Crystal record: LaYAu2O4 (P-3m1)

LaYAu2O4 was built from YAgO2 (P63/mmc) by replacing Ag by Au, then making a 1 + 1 superlattice of Y and La (0001) planes.

How was it computed?
r2SCAN: meta-GGA DFT (VASP), gave the structure
HSE06: hybrid DFT (Quantum ESPRESSO), at the r2SCAN geometry
PBEsol: plane-wave DFT (VASP), relaxed for itself

Computing times, on virtual CPUs of a shared Intel Xeon server
Method | k-points | One run
r2SCAN (VASP) | 8×8×2 | not given
r2SCAN (GPAW) | 8×8×2 | 41 min on 8 CPUs
PBEsol (VASP) | 8×8×2 | not given
mBJ (VASP) | 8×8×2 | not given
HSE06 (Quantum ESPRESSO) | 4×4×1 | not given
One run is the wall time to compute the 8-atom cell from scratch, at fixed geometry with those k-points, plus any analysis of its bands, orbitals and charges, which differs between methods.

What does the calculation predict?
Method | Band gap (eV) | Formation energy (eV/atom) | Volume per atom (Å³) | Harmonic-mean electron mass (m_e)
r2SCAN | 3.12 | −2.425 | 17.97 | 0.488
HSE06 | 3.73 | n/a | n/a | n/a
PBEsol | 2.61 | −2.236 | 17.58 | 0.458

In r2SCAN the gap is nearly direct; the valence edge is mainly O p and Au d; the conduction edge is mainly Au p, Y d and O p. mBJ in the program VASP disagrees on the harmonic-mean electron mass, giving 0.738 m_e.

What is known of its stability?
At 0 K, the machine-learned potential MACE-MPA-0 finds no imaginary vibration in a supercell of 32 atoms.

Where are the atoms?
data_LaYAu2O4
_symmetry_space_group_name_H-M 'P-3m1'
_symmetry_Int_Tables_number 164
_cell_length_a 3.72
_cell_length_b 3.72
_cell_length_c 11.996
_cell_angle_alpha 90
_cell_angle_beta 90
_cell_angle_gamma 120
loop_
_atom_site_label
_atom_site_fract_x
_atom_site_fract_y
_atom_site_fract_z
O1 0.3333 0.6667 0.0887
O2 0.3333 0.6667 0.4241
La1 0 0 0
Y1 0 0 0.5
Au1 0.3333 0.6667 0.2564

La has 6 O at 2.40 Å; Y has 6 O at 2.33 Å.